Relaxed structures: LiTaO3

The crystal structure of LiTaO3 was changed from R3c to P4/mbm, Pnma or Cmcm. The composition was held, and the atoms and the lattice relaxed within each structure's symmetry.

LiTaO3 (Pnma), unstable to distortion according to a learned potential, relaxed in PBEsol (Quantum ESPRESSO):
{"group": "Pnma", "cell": {"a": 5.069, "b": 8.493, "c": 4.69}, "sites": [["Li", "4b", 0, 0, 0.5], ["O", "4c", 0.1084, 0.75, 0.6917], ["O", "8d", 0.2028, 0.6019, 0.2058], ["Ta", "4c", 0.0602, 0.25, 0.9419]]}
